Relaxed structures: SbAs7

Biaxial strain was applied to SbAs7 in the (100) plane. Positive strain is tensile. Indices refer to the conventional cell of the ordered crystal (Pm). The atoms and the rest of the lattice relaxed, so that the only stress is the imposed one.

SbAs7 (Pm), +0.5% biaxial strain in the (100) plane, relaxed in PBE+D3(BJ):
{"group": "Pm", "cell": {"a": 6.653, "b": 3.871, "c": 7.236, "beta": 108.29}, "sites": [["As", "1a", 0.1311, 0, 0.3567], ["As", "1a", 0.3861, 0, 0.1636], ["As", "1a", 0.6112, 0, 0.8348], ["As", "1a", 0.8859, 0, 0.656], ["As", "1b", 0.116, 0.5, 0.8396], ["As", "1b", 0.3822, 0.5, 0.651], ["As", "1b", 0.6066, 0.5, 0.3524], ["Sb", "1b", 0.881, 0.5, 0.146]]}

SbAs7 (Pm), +1% biaxial strain in the (100) plane, relaxed in PBE+D3(BJ):
{"group": "Pm", "cell": {"a": 6.632, "b": 3.89, "c": 7.272, "beta": 108.5}, "sites": [["As", "1a", 0.1312, 0, 0.3561], ["As", "1a", 0.386, 0, 0.1643], ["As", "1a", 0.6113, 0, 0.8343], ["As", "1a", 0.8856, 0, 0.6566], ["As", "1b", 0.1165, 0.5, 0.8393], ["As", "1b", 0.3817, 0.5, 0.6512], ["As", "1b", 0.6072, 0.5, 0.3521], ["Sb", "1b", 0.8806, 0.5, 0.1461]]}

SbAs7 (Pm), +1.5% biaxial strain in the (100) plane, relaxed in PBE+D3(BJ):
{"group": "Pm", "cell": {"a": 6.611, "b": 3.909, "c": 7.308, "beta": 108.7}, "sites": [["As", "1a", 0.131, 0, 0.3557], ["As", "1a", 0.3858, 0, 0.1651], ["As", "1a", 0.6115, 0, 0.8339], ["As", "1a", 0.8855, 0, 0.6571], ["As", "1b", 0.117, 0.5, 0.8389], ["As", "1b", 0.3815, 0.5, 0.6513], ["As", "1b", 0.6076, 0.5, 0.3519], ["Sb", "1b", 0.8802, 0.5, 0.1461]]}

SbAs7 (Pm), +1.5% biaxial strain in the (100) plane, other dimensions held, relaxed in PBE+D3(BJ):
{"group": "Pm", "cell": {"a": 6.686, "b": 3.909, "c": 7.308, "beta": 108.34}, "sites": [["As", "1a", 0.1307, 0, 0.355], ["As", "1a", 0.3864, 0, 0.1653], ["As", "1a", 0.6112, 0, 0.8337], ["As", "1a", 0.886, 0, 0.6573], ["As", "1b", 0.1153, 0.5, 0.838], ["As", "1b", 0.3829, 0.5, 0.6525], ["As", "1b", 0.6061, 0.5, 0.351], ["Sb", "1b", 0.8815, 0.5, 0.1473]]}
